Relaxed structures: Ni5Al3

In Ni5Al3, one Al atom in 12 (next to 4 Al and 8 Ni) was replaced by Fe, Cu or As. All runs used one cell of 32 atoms, in which the atoms and the lattice relaxed.

Fe substituting for Al (next to 4 Al and 8 Ni) in Ni5Al3 (Cmmm), 1 in 12, spin-polarized, relaxed in r2SCAN:
{"group": "Fmmm", "cell": {"a": 7.415, "b": 13.259, "c": 14.732}, "sites": [["Al", "4b", 0, 0, 0.5], ["Al", "8c", 0, 0.25, 0.25], ["Al", "16j", 0.25, 0.25, 0.1107], ["Al", "16n", 0.2469, 0, 0.1381], ["Fe", "4a", 0, 0, 0], ["Ni", "8h", 0, 0.25, 0], ["Ni", "8i", 0, 0, 0.2508], ["Ni", "16k", 0.25, 0.1371, 0.25], ["Ni", "16m", 0, 0.1246, 0.375], ["Ni", "16m", 0, 0.125, 0.125], ["Ni", "16o", 0.2491, 0.1133, 0.5]]}

Fe substituting for Al (next to 4 Al and 8 Ni) in Ni5Al3 (Cmmm), 1 in 12, spin-polarized, relaxed in PBEsol:
{"group": "Fmmm", "cell": {"a": 7.374, "b": 13.303, "c": 14.687}, "sites": [["Al", "4b", 0, 0, 0.5], ["Al", "8c", 0, 0.25, 0.25], ["Al", "16j", 0.25, 0.25, 0.1107], ["Al", "16n", 0.245, 0, 0.1375], ["Fe", "4a", 0, 0, 0], ["Ni", "8h", 0, 0.2496, 0.5], ["Ni", "8i", 0, 0, 0.2513], ["Ni", "16k", 0.25, 0.1364, 0.25], ["Ni", "16m", 0, 0.1243, 0.3751], ["Ni", "16m", 0, 0.1251, 0.1247], ["Ni", "16o", 0.2499, 0.1137, 0.5]]}

Cu substituting for Al (next to 4 Al and 8 Ni) in Ni5Al3 (Cmmm), 1 in 12, relaxed in r2SCAN:
{"group": "Fmmm", "cell": {"a": 7.374, "b": 13.315, "c": 14.687}, "sites": [["Al", "4b", 0, 0, 0.5], ["Al", "8c", 0, 0.25, 0.25], ["Al", "16j", 0.25, 0.25, 0.1115], ["Al", "16n", 0.243, 0, 0.1359], ["Cu", "4a", 0, 0, 0], ["Ni", "8h", 0, 0.2486, 0.5], ["Ni", "8i", 0, 0, 0.2506], ["Ni", "16k", 0.25, 0.1355, 0.25], ["Ni", "16m", 0, 0.1236, 0.3747], ["Ni", "16m", 0, 0.1271, 0.1249], ["Ni", "16o", 0.2499, 0.1155, 0.5]]}

Cu substituting for Al (next to 4 Al and 8 Ni) in Ni5Al3 (Cmmm), 1 in 12, relaxed in PBEsol:
{"group": "Fmmm", "cell": {"a": 7.352, "b": 13.335, "c": 14.661}, "sites": [["Al", "4a", 0, 0, 0], ["Al", "8c", 0, 0.25, 0.25], ["Al", "16j", 0.25, 0.25, 0.1113], ["Al", "16n", 0.2425, 0, 0.3642], ["Cu", "4b", 0, 0, 0.5], ["Ni", "8h", 0, 0.2486, 0], ["Ni", "8i", 0, 0, 0.2492], ["Ni", "16k", 0.25, 0.1352, 0.25], ["Ni", "16m", 0, 0.1236, 0.1252], ["Ni", "16m", 0, 0.1271, 0.3752], ["Ni", "16o", 0.2499, 0.1156, 0.5]]}

As substituting for Al (next to 4 Al and 8 Ni) in Ni5Al3 (Cmmm), 1 in 12, relaxed in r2SCAN:
{"group": "Fmmm", "cell": {"a": 7.467, "b": 13.114, "c": 14.888}, "sites": [["Al", "4b", 0, 0, 0.5], ["Al", "8c", 0, 0.25, 0.25], ["Al", "16j", 0.25, 0.25, 0.1102], ["Al", "16n", 0.2469, 0, 0.3573], ["As", "4a", 0, 0, 0], ["Ni", "8h", 0, 0.2452, 0.5], ["Ni", "8i", 0, 0, 0.2487], ["Ni", "16k", 0.25, 0.1396, 0.25], ["Ni", "16m", 0, 0.1239, 0.375], ["Ni", "16m", 0, 0.125, 0.1245], ["Ni", "16o", 0.2447, 0.11, 0]]}

As substituting for Al (next to 4 Al and 8 Ni) in Ni5Al3 (Cmmm), 1 in 12, relaxed in PBEsol:
{"group": "Fmmm", "cell": {"a": 7.458, "b": 13.098, "c": 14.875}, "sites": [["Al", "4b", 0, 0, 0.5], ["Al", "8c", 0, 0.25, 0.25], ["Al", "16j", 0.25, 0.25, 0.11], ["Al", "16n", 0.2472, 0, 0.3572], ["As", "4a", 0, 0, 0], ["Ni", "8h", 0, 0.2456, 0.5], ["Ni", "8i", 0, 0, 0.2488], ["Ni", "16k", 0.25, 0.1397, 0.25], ["Ni", "16m", 0, 0.1239, 0.375], ["Ni", "16m", 0, 0.1248, 0.1243], ["Ni", "16o", 0.2448, 0.1099, 0]]}
